Relaxed structures: BN

A uniaxial stress strained BN along [11-20]. Positive strain is tensile. The atoms and the rest of the lattice relaxed, so that the only stress is the imposed one.

BN (P63/mmc), -2.4% uniaxial strain along [11-20], other dimensions held, relaxed in rev-vdW-DF2 (VASP):
{"group": "Cmcm", "cell": {"a": 2.45, "b": 4.347, "c": 6.548}, "sites": [["B", "4c", 0, 0.0046, 0.75], ["N", "4c", 0, 0.3361, 0.75]]}
